Relaxed structures: Mg6Ir2Ag

In Mg6Ir2Ag, one Mg atom in 24 (next to 4 Ir and 10 Mg) was replaced by Al or Cd. All runs used one cell of 36 atoms, in which the atoms and the lattice relaxed.

Al substituting for Mg (next to 4 Ir and 10 Mg) in Mg6Ir2Ag (P-3m1), 1 in 24, relaxed in r2SCAN:
{"group": "P3m1", "cell": {"a": 9.104, "c": 8.486}, "sites": [["Ag", "1a", 0, 0, 0.0113], ["Ag", "3d", 0.0034, 0.5017, 0.992], ["Al", "1c", "2/3", "1/3", 0.5837], ["Ir", "1b", "1/3", "2/3", 0.7565], ["Ir", "1c", "2/3", "1/3", 0.2836], ["Ir", "3d", 0.166, 0.3321, 0.2378], ["Ir", "3d", 0.3446, 0.1723, 0.7561], ["Mg", "1a", 0, 0, 0.3186], ["Mg", "1a", 0, 0, 0.7027], ["Mg", "1b", "1/3", "2/3", 0.0959], ["Mg", "1b", "1/3", "2/3", 0.4374], ["Mg", "1c", "2/3", "1/3", 0.9109], ["Mg", "3d", 0.0034, 0.5017, 0.6862], ["Mg", "3d", 0.0055, 0.5027, 0.2999], ["Mg", "3d", 0.1637, 0.3275, 0.5588], ["Mg", "3d", 0.1654, 0.3308, 0.8987], ["Mg", "3d", 0.3348, 0.1674, 0.0991], ["Mg", "3d", 0.3459, 0.1729, 0.4378]]}

Al substituting for Mg (next to 4 Ir and 10 Mg) in Mg6Ir2Ag (P-3m1), 1 in 24, relaxed in PBEsol:
{"group": "P3m1", "cell": {"a": 9.081, "c": 8.468}, "sites": [["Ag", "1b", "1/3", "2/3", 0.9847], ["Ag", "3d", 0.3377, 0.1688, 0.0099], ["Al", "1a", 0, 0, 0.4137], ["Ir", "1a", 0, 0, 0.7158], ["Ir", "1c", "2/3", "1/3", 0.2415], ["Ir", "3d", 0.0023, 0.5011, 0.7626], ["Ir", "3d", 0.1605, 0.321, 0.2441], ["Mg", "1a", 0, 0, 0.0865], ["Mg", "1b", "1/3", "2/3", 0.2939], ["Mg", "1b", "1/3", "2/3", 0.6787], ["Mg", "1c", "2/3", "1/3", 0.5617], ["Mg", "1c", "2/3", "1/3", 0.9036], ["Mg", "3d", 0.0033, 0.5017, 0.1009], ["Mg", "3d", 0.0075, 0.5037, 0.4409], ["Mg", "3d", 0.16, 0.3199, 0.5631], ["Mg", "3d", 0.1655, 0.331, 0.9015], ["Mg", "3d", 0.3378, 0.1689, 0.3154], ["Mg", "3d", 0.3392, 0.1696, 0.7015]]}

Al substituting for Mg (next to 4 Ir and 10 Mg) in Mg6Ir2Ag (P-3m1), 1 in 24, relaxed in HSE06:
{"group": "P3m1", "cell": {"a": 9.104, "c": 8.519}, "sites": [["Ag", "1b", "1/3", "2/3", 0.9904], ["Ag", "3d", 0.3369, 0.1684, 0.0075], ["Al", "1a", 0, 0, 0.4161], ["Ir", "1a", 0, 0, 0.7129], ["Ir", "1c", "2/3", "1/3", 0.2461], ["Ir", "3d", 0.001, 0.5005, 0.7612], ["Ir", "3d", 0.1609, 0.3218, 0.2448], ["Mg", "1a", 0, 0, 0.0905], ["Mg", "1b", "1/3", "2/3", 0.2977], ["Mg", "1b", "1/3", "2/3", 0.6837], ["Mg", "1c", "2/3", "1/3", 0.5639], ["Mg", "1c", "2/3", "1/3", 0.9045], ["Mg", "3d", 0.0023, 0.5011, 0.1019], ["Mg", "3d", 0.005, 0.5025, 0.4412], ["Mg", "3d", 0.1606, 0.3212, 0.5618], ["Mg", "3d", 0.1662, 0.3323, 0.9002], ["Mg", "3d", 0.3367, 0.1684, 0.3122], ["Mg", "3d", 0.3386, 0.1693, 0.7006]]}

Cd substituting for Mg (next to 4 Ir and 10 Mg) in Mg6Ir2Ag (P-3m1), 1 in 24, relaxed in r2SCAN:
{"group": "P3m1", "cell": {"a": 9.108, "c": 8.509}, "sites": [["Ag", "1b", "1/3", "2/3", 0.004], ["Ag", "3d", 0.3313, 0.1657, 0.0002], ["Cd", "1a", 0, 0, 0.4423], ["Ir", "1a", 0, 0, 0.7749], ["Ir", "1c", "2/3", "1/3", 0.2441], ["Ir", "3d", 0.1687, 0.3375, 0.238], ["Ir", "3d", 0.5005, 0.001, 0.7546], ["Mg", "1a", 0, 0, 0.1054], ["Mg", "1b", "1/3", "2/3", 0.309], ["Mg", "1b", "1/3", "2/3", 0.6963], ["Mg", "1c", "2/3", "1/3", 0.5662], ["Mg", "1c", "2/3", "1/3", 0.9027], ["Mg", "3d", 0.1671, 0.3342, 0.9008], ["Mg", "3d", 0.168, 0.3361, 0.5606], ["Mg", "3d", 0.3293, 0.1647, 0.307], ["Mg", "3d", 0.331, 0.1655, 0.6939], ["Mg", "3d", 0.5003, 0.0005, 0.0967], ["Mg", "3d", 0.5015, 0.0031, 0.4333]]}

Cd substituting for Mg (next to 4 Ir and 10 Mg) in Mg6Ir2Ag (P-3m1), 1 in 24, relaxed in PBEsol:
{"group": "P3m1", "cell": {"a": 9.084, "c": 8.485}, "sites": [["Ag", "1b", "1/3", "2/3", 0.0063], ["Ag", "3d", 0.3307, 0.1653, 0.9996], ["Cd", "1a", 0, 0, 0.4427], ["Ir", "1a", 0, 0, 0.7751], ["Ir", "1c", "2/3", "1/3", 0.2445], ["Ir", "3d", 0.1689, 0.3377, 0.2374], ["Ir", "3d", 0.5007, 0.0014, 0.7547], ["Mg", "1a", 0, 0, 0.1057], ["Mg", "1b", "1/3", "2/3", 0.3109], ["Mg", "1b", "1/3", "2/3", 0.6981], ["Mg", "1c", "2/3", "1/3", 0.5677], ["Mg", "1c", "2/3", "1/3", 0.9036], ["Mg", "3d", 0.1673, 0.3347, 0.901], ["Mg", "3d", 0.1684, 0.3368, 0.5607], ["Mg", "3d", 0.3287, 0.1643, 0.3065], ["Mg", "3d", 0.3305, 0.1653, 0.6933], ["Mg", "3d", 0.5005, 0.001, 0.0961], ["Mg", "3d", 0.502, 0.004, 0.4324]]}

Cd substituting for Mg (next to 4 Ir and 10 Mg) in Mg6Ir2Ag (P-3m1), 1 in 24, relaxed in HSE06:
{"group": "P3m1", "cell": {"a": 9.109, "c": 8.539}, "sites": [["Ag", "1b", "1/3", "2/3", 0.0051], ["Ag", "3d", 0.3317, 0.1659, 0.9996], ["Cd", "1a", 0, 0, 0.4419], ["Ir", "1a", 0, 0, 0.7744], ["Ir", "1c", "2/3", "1/3", 0.2454], ["Ir", "3d", 0.1686, 0.3371, 0.2395], ["Ir", "3d", 0.5006, 0.0011, 0.7532], ["Mg", "1a", 0, 0, 0.1048], ["Mg", "1b", "1/3", "2/3", 0.3082], ["Mg", "1b", "1/3", "2/3", 0.6985], ["Mg", "1c", "2/3", "1/3", 0.5665], ["Mg", "1c", "2/3", "1/3", 0.9021], ["Mg", "3d", 0.1671, 0.3341, 0.9007], ["Mg", "3d", 0.1687, 0.3374, 0.5612], ["Mg", "3d", 0.3298, 0.1649, 0.3053], ["Mg", "3d", 0.3306, 0.1653, 0.6945], ["Mg", "3d", 0.5002, 0.0004, 0.0973], ["Mg", "3d", 0.5017, 0.0034, 0.4331]]}
